Relaxed structures: GeSiO4

In strained GeSiO4, one Si atom in 8 was replaced by Al or Ag. All runs used one cell of 48 atoms, in which the atoms and the lattice normal to the strained plane relaxed.

GeSiO4 (Cmmm), under -1.5% of biaxial strain in the (001) plane ({001} on the underlying tetragonal axes), relaxed in PBEsol:
{"group": "Cmmm", "cell": {"a": 5.971, "b": 6.037, "c": 2.807}, "sites": [["Ge", "2c", 0, 0.5, 0.5], ["O", "4g", 0.2041, 0.5, 0], ["O", "4j", 0, 0.187, 0.5], ["Si", "2a", 0, 0, 0]]}

Al substituting for Si in GeSiO4 (Cmmm), under -1.5% of biaxial strain in the (001) plane ({001} on the underlying tetragonal axes), 1 in 8, relaxed in PBEsol:
{"group": "Fmmm", "cell": {"a": 11.29, "b": 11.943, "c": 12.075}, "sites": [["Al", "4a", 0, 0, 0], ["Ge", "16n", 0.1257, 0, 0.2487], ["Ge", "16o", 0.1245, 0.2495, 0.5], ["O", "8h", 0, 0.1458, 0.5], ["O", "8h", 0, 0.1531, 0], ["O", "16k", 0.25, 0.1031, 0.25], ["O", "16m", 0, 0.102, 0.2486], ["O", "16n", 0.1244, 0, 0.406], ["O", "16n", 0.1323, 0, 0.0957], ["O", "16o", 0.2494, 0.1486, 0.5], ["O", "32p", 0.125, 0.2491, 0.3433], ["Si", "4b", 0, 0, 0.5], ["Si", "8c", 0, 0.25, 0.25], ["Si", "8f", 0.25, 0.25, 0.25], ["Si", "8g", 0.2497, 0, 0.5]]}

Ag substituting for Si in GeSiO4 (Cmmm), under -1.5% of biaxial strain in the (001) plane ({001} on the underlying tetragonal axes), 1 in 8, spin-polarized, relaxed in PBEsol:
{"group": "Fmmm", "cell": {"a": 11.443, "b": 11.943, "c": 12.075}, "sites": [["Ag", "4a", 0, 0, 0], ["Ge", "16n", 0.1259, 0, 0.2511], ["Ge", "16o", 0.1267, 0.2468, 0.5], ["O", "8h", 0, 0.1467, 0.5], ["O", "8h", 0, 0.1582, 0], ["O", "16k", 0.25, 0.1031, 0.25], ["O", "16m", 0, 0.1012, 0.2458], ["O", "16n", 0.1221, 0, 0.4065], ["O", "16n", 0.1443, 0, 0.099], ["O", "16o", 0.2491, 0.1487, 0.5], ["O", "32p", 0.1248, 0.2484, 0.3433], ["Si", "4b", 0, 0, 0.5], ["Si", "8c", 0, 0.25, 0.25], ["Si", "8f", 0.25, 0.25, 0.25], ["Si", "8g", 0.2442, 0, 0.5]]}
